Relaxed structures: HfSe2

In HfSe2, one Hf atom in 18 was replaced by Ni or Re. All runs used one cell of 54 atoms, in which the atoms and the lattice relaxed.

HfSe2 (P-3m1), relaxed in rVV10:
{"group": "P-3m1", "cell": {"a": 3.801, "c": 6.192}, "sites": [["Hf", "1a", 0, 0, 0], ["Se", "2d", "1/3", "2/3", 0.7443]]}

Ni substituting for Hf in HfSe2 (P-3m1), 1 in 18, relaxed in r2SCAN+rVV10:
{"group": "R-3m", "cell": {"a": 11.228, "c": 37.141}, "sites": [["Hf", "3b", 0, 0, 0.5], ["Hf", "6c", 0, 0, 0.1667], ["Hf", "6c", 0, 0, 0.3335], ["Hf", "18f", 0, 0.3317, 0], ["Hf", "18g", 0, 0.3337, 0.5], ["Ni", "3a", 0, 0, 0], ["Se", "18h", 0.1027, 0.2053, 0.0393], ["Se", "18h", 0.1106, 0.5553, 0.0422], ["Se", "18h", 0.1109, 0.5554, 0.2088], ["Se", "18h", 0.1109, 0.2217, 0.7085], ["Se", "18h", 0.1111, 0.2221, 0.8754], ["Se", "18h", 0.1111, 0.5555, 0.8754]]}

Ni substituting for Hf in HfSe2 (P-3m1), 1 in 18, relaxed in rVV10:
{"group": "R-3m", "cell": {"a": 11.365, "c": 37.017}, "sites": [["Hf", "3b", 0, 0, 0.5], ["Hf", "6c", 0, 0, 0.1668], ["Hf", "6c", 0, 0, 0.3335], ["Hf", "18f", 0, 0.3314, 0], ["Hf", "18g", 0, 0.3339, 0.5], ["Ni", "3a", 0, 0, 0], ["Se", "18h", 0.1037, 0.2073, 0.0405], ["Se", "18h", 0.1107, 0.5553, 0.043], ["Se", "18h", 0.1108, 0.5554, 0.2097], ["Se", "18h", 0.1109, 0.2218, 0.7095], ["Se", "18h", 0.111, 0.222, 0.8762], ["Se", "18h", 0.111, 0.5555, 0.8763]]}

Re substituting for Hf in HfSe2 (P-3m1), 1 in 18, spin-polarized, relaxed in r2SCAN+rVV10:
{"group": "R-3m", "cell": {"a": 11.232, "c": 37.201}, "sites": [["Hf", "3b", 0, 0, 0.5], ["Hf", "6c", 0, 0, 0.1668], ["Hf", "6c", 0, 0, 0.3336], ["Hf", "18f", 0, 0.331, 0], ["Hf", "18g", 0, 0.3335, 0.5], ["Re", "3a", 0, 0, 0], ["Se", "18h", 0.1068, 0.2136, 0.0414], ["Se", "18h", 0.1104, 0.5552, 0.3752], ["Se", "18h", 0.1105, 0.5553, 0.0418], ["Se", "18h", 0.1109, 0.5555, 0.8753], ["Se", "18h", 0.111, 0.222, 0.8752], ["Se", "18h", 0.111, 0.5555, 0.2087]]}

Re substituting for Hf in HfSe2 (P-3m1), 1 in 18, spin-polarized, relaxed in rVV10:
{"group": "R-3m", "cell": {"a": 11.361, "c": 37.139}, "sites": [["Hf", "3b", 0, 0, 0.5], ["Hf", "6c", 0, 0, 0.1669], ["Hf", "6c", 0, 0, 0.3337], ["Hf", "18f", 0, 0.3305, 0], ["Hf", "18g", 0, 0.3335, 0.5], ["Re", "3a", 0, 0, 0], ["Se", "18h", 0.1068, 0.2136, 0.0423], ["Se", "18h", 0.1103, 0.5551, 0.3761], ["Se", "18h", 0.1105, 0.5552, 0.0425], ["Se", "18h", 0.1109, 0.5554, 0.8762], ["Se", "18h", 0.111, 0.2219, 0.8761], ["Se", "18h", 0.111, 0.5555, 0.2095]]}
